Relaxed structures from a DFT study of H on N's site in Si3N4 (P63/m); 2c (on the threefold axis) N site, neutral, H relaxed off the site

They can include metastable forms, forms that only their symmetry keeps from distorting, and reference structures, such as a clean host or a free molecule. Many lattices were held, and may come from another functional.

A supercell with the defect (1 H, 47 N and 36 Si atoms), relaxed in r2SCAN:
84
Lattice="3.8027 -6.5864 5.8111 -7.6053 0 5.8111 -3.8027 -6.5864 -5.8111" pbc="T T T"
N -2.777 -8.759 -2.173
N -2.424 -4.628 -2.189
N -6.259 -6.412 -2.148
N -1.008 -11.181 -0.76
N -8.972 -6.842 -0.751
N -1.425 -1.973 -0.75
Si -3.533 -9.253 -0.695
N -5.137 -8.548 -0.702
N -1.393 -6.764 -0.734
Si -6.24 -5.436 -0.718
Si -1.585 -5.048 -0.729
N -4.822 -4.44 -0.733
Si -0.21 -10.889 0.729
H 0.005 -9.484 0.732
N -7.585 -8.788 0.747
N -2.62 -8.783 0.742
Si -5.999 -8.101 0.739
Si -8.972 -7.755 0.726
Si -1.157 -7.677 0.741
N -6.206 -6.378 0.737
N -2.42 -4.596 0.725
Si -4.021 -3.931 0.717
N -3.838 -2.215 0.7
Si -2.246 -1.545 0.722
Si -2.482 -12.081 2.197
Si -5.393 -11.657 2.177
N -1.015 -11.191 2.212
N -3.802 -10.972 2.176
Si -3.552 -9.252 2.171
N -5.158 -8.549 2.187
N -8.956 -6.838 2.204
N -1.422 -6.759 2.205
Si -6.228 -5.423 2.182
Si 1.391 -5.387 2.186
Si -9.168 -5.126 2.197
Si -1.586 -5.043 2.184
N -7.614 -4.382 2.177
N -4.818 -4.419 2.176
N 0.002 -4.361 2.183
Si 0.206 -2.649 2.18
N -1.385 -1.96 2.18
N -0.068 -8.822 3.537
N -6.216 -11.229 3.639
Si -0.223 -10.554 3.613
Si -6.018 -8.1 3.649
Si 1.525 -8.127 3.597
Si -1.424 -7.737 3.631
N -6.193 -6.369 3.639
N 1.337 -6.406 3.596
N -2.419 -4.601 3.637
Si -4.003 -3.912 3.621
N -3.799 -2.209 3.611
N -6.642 -2.137 3.601
Si -5.188 -1.178 3.607
Si -7.799 -10.534 3.663
N -7.607 -8.81 3.744
N -2.833 -8.745 3.662
Si -8.976 -7.754 3.66
Si -2.208 -1.535 3.653
Si -5.366 -11.719 5.071
N -3.814 -10.973 5.092
Si -3.668 -9.245 5.107
N -5.28 -8.567 5.136
N -1.413 -6.791 5.083
Si 1.327 -5.492 5.067
Si -6.209 -5.375 5.072
Si -1.589 -5.06 5.086
N -7.606 -4.357 5.073
N -4.812 -4.364 5.073
N 0.005 -4.385 5.096
Si -7.423 -2.64 5.069
N -6.207 -11.439 6.539
N -2.836 -8.737 6.538
Si -6.213 -7.984 6.534
Si -1.411 -7.748 6.529
N 1.347 -6.417 6.535
N -6.091 -6.259 6.531
N -2.428 -4.625 6.539
Si -4.004 -3.912 6.544
N -6.606 -2.142 6.527
N -5.301 -8.582 7.937
Si -3.674 -9.238 7.968
N -1.402 -6.796 7.978
N -4.808 -4.38 8.014

A supercell with the defect (1 H, 119 N and 90 Si atoms), relaxed in r2SCAN:
210
Lattice="0 -13.1728 0 -11.408 -6.5864 0 0 0 -14.5277" pbc="T T T"
N -10.007 -18.021 -13.801
H -11.398 -16.064 -13.799
N -3.829 -15.378 -13.801
N -6.635 -15.317 -13.801
Si -10.01 -14.564 -13.801
Si -5.207 -14.328 -13.801
N -2.448 -13 -13.801
N -9.881 -12.838 -13.801
N -6.22 -11.201 -13.801
Si -0.207 -10.883 -13.8
Si -7.795 -10.486 -13.801
N -7.564 -8.779 -13.801
N -2.592 -8.786 -13.801
N -10.386 -8.724 -13.801
Si -5.977 -8.092 -13.801
Si -8.95 -7.747 -13.801
Si -1.144 -7.67 -13.801
N -6.198 -6.37 -13.801
N -2.415 -4.592 -13.801
Si -4.015 -3.921 -13.801
Si -2.234 -1.543 -13.801
N -7.613 -17.552 -12.35
Si -7.471 -15.823 -12.371
N -9.093 -15.158 -12.4
N -3.792 -10.97 -12.355
Si -3.518 -9.255 -12.372
N -5.112 -8.533 -12.363
Si -9.166 -18.297 -12.331
N -5.216 -13.374 -12.349
Si -2.472 -12.078 -12.331
Si -10 -11.959 -12.337
Si -5.386 -11.646 -12.348
N -1.006 -11.182 -12.312
N -11.399 -10.942 -12.34
N -8.603 -10.947 -12.332
Si -11.194 -9.229 -12.345
N -8.949 -6.831 -12.324
N -1.396 -6.754 -12.327
Si -6.227 -5.421 -12.349
Si -1.58 -5.037 -12.342
N -4.818 -4.419 -12.349
N -1.387 -1.965 -12.343
N -0.03 -8.809 -10.985
N -10.025 -17.815 -10.898
N -3.833 -15.382 -10.896
N -6.645 -15.321 -10.918
Si -9.849 -14.692 -10.92
Si -5.212 -14.332 -10.902
N -9.996 -12.959 -10.905
N -2.459 -13.003 -10.87
N -6.215 -11.205 -10.892
Si -7.789 -10.489 -10.882
Si -0.21 -10.545 -10.911
N -7.562 -8.783 -10.878
N -2.768 -8.774 -10.89
N -10.381 -8.75 -10.887
Si -5.973 -8.098 -10.906
Si -8.953 -7.762 -10.878
Si -1.389 -7.735 -10.903
N -6.187 -6.376 -10.899
N -2.426 -4.605 -10.888
Si -4.02 -3.923 -10.894
Si -2.238 -1.543 -10.886
Si -7.421 -15.846 -9.455
N -9.015 -15.155 -9.461
Si -9.195 -18.253 -9.44
N -5.229 -13.389 -9.443
Si -10.02 -12.019 -9.444
Si -2.428 -12.033 -9.438
Si -5.39 -11.664 -9.44
N -11.403 -10.98 -9.441
N -8.616 -10.999 -9.442
N -3.801 -10.985 -9.439
N -1.016 -11.019 -9.448
Si -11.198 -9.262 -9.442
Si -3.586 -9.27 -9.444
N -5.159 -8.549 -9.442
N -8.998 -6.802 -9.433
N -1.404 -6.798 -9.442
Si -6.228 -5.434 -9.442
Si -1.588 -5.07 -9.441
N -7.609 -4.393 -9.445
N -4.825 -4.417 -9.44
N -1.383 -1.983 -9.441
N -10.036 -17.801 -7.99
N -6.609 -15.349 -7.997
Si -9.826 -14.698 -7.995
Si -5.198 -14.338 -7.992
N -9.996 -12.973 -7.992
N -2.395 -12.977 -7.985
N -6.226 -11.208 -7.989
Si -7.81 -10.505 -7.987
Si -0.213 -10.512 -7.994
N -10.391 -8.765 -7.988
N -7.6 -8.79 -7.986
N -2.782 -8.774 -7.988
N -0.007 -8.793 -8.006
Si -6.009 -8.109 -7.992
Si -8.982 -7.751 -7.985
Si -1.386 -7.75 -7.991
N -6.198 -6.385 -7.99
N -2.43 -4.627 -7.989
Si -4.015 -3.92 -7.989
N -3.811 -2.203 -7.989
Si -2.218 -1.529 -7.988
Si -9.2 -18.25 -6.537
Si -7.408 -15.853 -6.537
N -8.996 -15.153 -6.537
N -5.222 -13.39 -6.537
Si -10.025 -12.024 -6.537
Si -2.421 -12.026 -6.537
Si -5.393 -11.664 -6.537
N -8.622 -11.005 -6.537
N -3.802 -10.987 -6.537
N -1.018 -11.005 -6.537
Si -11.2 -9.267 -6.537
Si -3.593 -9.27 -6.537
N -5.173 -8.558 -6.537
N -9.013 -6.8 -6.537
N -1.407 -6.802 -6.537
Si -6.227 -5.437 -6.537
Si -1.592 -5.076 -6.537
N -7.61 -4.398 -6.537
N -4.825 -4.416 -6.537
N 0 -4.399 -6.537
N -1.38 -1.983 -6.537
N -10.036 -17.801 -5.084
N -6.609 -15.349 -5.077
Si -9.826 -14.698 -5.078
Si -5.198 -14.338 -5.082
N -9.996 -12.973 -5.082
N -2.395 -12.977 -5.089
N -6.226 -11.208 -5.085
Si -7.81 -10.505 -5.087
Si -0.213 -10.512 -5.079
N -10.391 -8.765 -5.086
N -7.6 -8.79 -5.088
N -2.782 -8.774 -5.085
N -0.007 -8.793 -5.068
Si -6.009 -8.109 -5.082
Si -8.982 -7.751 -5.089
Si -1.386 -7.75 -5.083
N -6.198 -6.385 -5.084
N -2.43 -4.627 -5.085
Si -4.015 -3.92 -5.084
N -3.811 -2.203 -5.084
Si -2.218 -1.529 -5.086
Si -9.195 -18.253 -3.634
Si -7.421 -15.846 -3.619
N -9.015 -15.154 -3.613
N -5.229 -13.389 -3.631
Si -10.02 -12.019 -3.63
Si -2.428 -12.033 -3.636
Si -5.39 -11.664 -3.634
N -11.403 -10.98 -3.634
N -8.616 -10.999 -3.632
N -3.801 -10.985 -3.635
N -1.016 -11.019 -3.625
Si -11.198 -9.261 -3.632
Si -3.586 -9.27 -3.63
N -5.159 -8.549 -3.631
N -8.998 -6.802 -3.641
N -1.404 -6.798 -3.632
Si -6.228 -5.434 -3.631
Si -1.588 -5.07 -3.633
N -7.609 -4.393 -3.629
N -4.825 -4.417 -3.634
N -1.383 -1.983 -3.633
N -10.025 -17.815 -2.175
N -3.833 -15.382 -2.178
N -6.645 -15.321 -2.156
Si -9.849 -14.692 -2.154
Si -5.212 -14.332 -2.172
N -9.996 -12.959 -2.169
N -2.459 -13.003 -2.204
N -6.215 -11.205 -2.181
Si -7.789 -10.489 -2.192
Si -0.21 -10.544 -2.162
N -7.562 -8.783 -2.196
N -2.768 -8.774 -2.184
N -10.381 -8.75 -2.187
Si -5.973 -8.098 -2.168
Si -8.953 -7.762 -2.196
Si -1.389 -7.735 -2.171
N -6.188 -6.376 -2.175
N -2.426 -4.605 -2.186
Si -4.02 -3.923 -2.18
Si -2.238 -1.543 -2.188
N -0.03 -8.809 -2.088
N -1.006 -11.182 -0.761
Si -9.166 -18.297 -0.742
N -7.613 -17.552 -0.723
Si -7.471 -15.824 -0.703
N -9.093 -15.158 -0.674
N -5.216 -13.374 -0.724
Si -2.472 -12.078 -0.743
Si -10 -11.959 -0.737
Si -5.386 -11.646 -0.725
N -3.792 -10.97 -0.718
N -11.399 -10.942 -0.734
N -8.603 -10.947 -0.742
Si -3.518 -9.254 -0.702
Si -11.194 -9.228 -0.729
N -5.112 -8.533 -0.711
N -8.949 -6.831 -0.75
N -1.397 -6.754 -0.746
Si -6.227 -5.421 -0.724
Si -1.58 -5.037 -0.732
N -4.818 -4.419 -0.725
N -1.387 -1.965 -0.731

A supercell with the defect (1 H, 47 N and 36 Si atoms), relaxed in HSE06:
84
Lattice="3.7991 -6.5802 5.8041 -7.5982 0 5.8041 -3.7991 -6.5802 -5.8041" pbc="T T T"
N -2.765 -8.754 -2.17
N -2.415 -4.628 -2.186
N -6.247 -6.413 -2.144
N -1.001 -11.178 -0.76
Si -3.52 -9.25 -0.693
N -5.123 -8.546 -0.7
N -8.955 -6.839 -0.749
N -1.381 -6.761 -0.731
Si -6.229 -5.438 -0.717
Si -1.576 -5.046 -0.728
N -4.812 -4.442 -0.731
N -1.415 -1.977 -0.75
Si -0.206 -10.885 0.73
H 0.007 -9.48 0.735
N -7.571 -8.785 0.747
N -2.606 -8.779 0.742
Si -5.986 -8.1 0.739
Si -8.954 -7.751 0.725
Si -1.147 -7.674 0.74
N -6.193 -6.379 0.737
N -2.412 -4.596 0.725
Si -4.012 -3.932 0.716
N -3.827 -2.218 0.699
Si -2.236 -1.552 0.721
Si -2.475 -12.078 2.195
Si -5.38 -11.649 2.175
N -1.008 -11.189 2.211
N -3.791 -10.966 2.174
Si -3.539 -9.248 2.169
N -5.144 -8.547 2.185
N -8.938 -6.836 2.202
N -1.41 -6.757 2.201
Si -6.217 -5.424 2.18
Si 1.395 -5.387 2.184
Si -9.153 -5.125 2.194
Si -1.577 -5.041 2.181
N -7.6 -4.382 2.175
N -4.807 -4.422 2.174
N 0.009 -4.361 2.182
Si 0.216 -2.651 2.178
N -1.375 -1.964 2.178
N -0.06 -8.82 3.53
N -6.203 -11.223 3.635
Si -0.217 -10.55 3.609
Si -6.005 -8.099 3.645
Si 1.531 -8.127 3.593
Si -1.412 -7.733 3.626
N -6.181 -6.369 3.635
N 1.342 -6.407 3.592
N -2.41 -4.602 3.633
Si -3.993 -3.914 3.616
N -3.788 -2.213 3.607
N -6.627 -2.139 3.596
Si -2.198 -1.542 3.65
Si -5.173 -1.181 3.602
Si -7.786 -10.529 3.66
N -7.592 -8.807 3.742
N -2.821 -8.74 3.658
Si -8.957 -7.751 3.657
Si -5.354 -11.712 5.066
N -3.803 -10.967 5.086
Si -3.655 -9.241 5.101
N -5.266 -8.563 5.131
N -1.402 -6.788 5.077
Si 1.331 -5.494 5.061
Si -6.198 -5.376 5.066
Si -1.58 -5.058 5.081
N -7.592 -4.356 5.067
N -4.802 -4.366 5.067
N 0.013 -4.385 5.091
Si -7.407 -2.642 5.063
N -6.197 -11.436 6.532
N -2.824 -8.732 6.53
Si -6.197 -7.981 6.526
Si -1.399 -7.744 6.521
N 1.352 -6.418 6.528
N -6.082 -6.258 6.524
N -2.42 -4.625 6.532
Si -3.995 -3.913 6.537
N -6.591 -2.144 6.519
N -5.287 -8.579 7.926
Si -3.661 -9.234 7.958
N -1.391 -6.793 7.969
N -4.798 -4.381 8.005

A supercell with the defect (1 H, 47 N and 36 Si atoms), relaxed in PBEsol:
84
Lattice="3.8129 -6.6042 5.8211 -7.6259 0 5.8211 -3.8129 -6.6042 -5.8211" pbc="T T T"
N -2.765 -8.785 -2.176
N -2.43 -4.636 -2.191
N -6.275 -6.447 -2.149
N -1.015 -11.222 -0.763
N -8.983 -6.855 -0.752
N -1.415 -1.993 -0.753
Si -3.522 -9.286 -0.694
N -5.135 -8.585 -0.701
N -1.383 -6.777 -0.731
Si -6.258 -5.466 -0.719
Si -1.585 -5.056 -0.728
N -4.838 -4.46 -0.734
Si -0.218 -10.916 0.732
H -0.002 -9.49 0.736
N -2.604 -8.811 0.745
Si -6.004 -8.139 0.741
Si -8.981 -7.77 0.728
Si -1.139 -7.702 0.743
N -6.219 -6.411 0.739
N -2.426 -4.603 0.727
Si -4.036 -3.945 0.718
N -3.841 -2.226 0.698
Si -2.239 -1.568 0.723
N -7.599 -8.817 0.752
Si -2.492 -12.132 2.201
Si -5.404 -11.681 2.181
N -1.022 -11.233 2.22
N -3.805 -11.006 2.18
Si -3.541 -9.284 2.175
N -5.157 -8.586 2.192
N -8.966 -6.851 2.209
N -1.414 -6.773 2.206
Si -6.246 -5.452 2.187
Si 1.394 -5.415 2.191
Si -9.19 -5.133 2.201
Si -1.586 -5.051 2.186
N -7.627 -4.398 2.181
N -4.834 -4.44 2.18
N 0.01 -4.377 2.188
Si 0.227 -2.663 2.185
N -1.374 -1.979 2.185
N -0.062 -8.852 3.531
N -6.232 -11.255 3.646
Si -0.228 -10.588 3.619
Si 1.541 -8.168 3.601
Si -1.412 -7.754 3.636
N -6.205 -6.402 3.646
N 1.342 -6.441 3.601
N -2.424 -4.611 3.643
Si -4.018 -3.927 3.626
N -3.801 -2.221 3.616
N -6.643 -2.143 3.606
Si -5.185 -1.177 3.612
Si -7.825 -10.564 3.672
N -2.823 -8.77 3.67
Si -6.021 -8.138 3.657
Si -8.984 -7.77 3.67
Si -2.201 -1.558 3.661
N -7.618 -8.838 3.764
Si -5.378 -11.744 5.081
N -3.816 -11.007 5.101
Si -3.659 -9.276 5.117
N -5.279 -8.605 5.149
N -1.402 -6.804 5.091
Si 1.328 -5.524 5.076
Si -6.227 -5.403 5.081
Si -1.589 -5.067 5.095
N -7.619 -4.372 5.082
N -4.83 -4.381 5.082
N 0.013 -4.401 5.106
Si -7.424 -2.653 5.077
N -2.824 -8.762 6.549
Si -6.222 -8.024 6.545
Si -1.398 -7.764 6.54
N 1.354 -6.451 6.547
N -6.099 -6.29 6.543
N -6.607 -2.149 6.538
N -6.227 -11.469 6.551
N -2.435 -4.635 6.551
Si -4.021 -3.926 6.556
N -5.301 -8.621 7.947
Si -3.665 -9.269 7.981
N -1.391 -6.808 7.992
N -4.825 -4.396 8.029
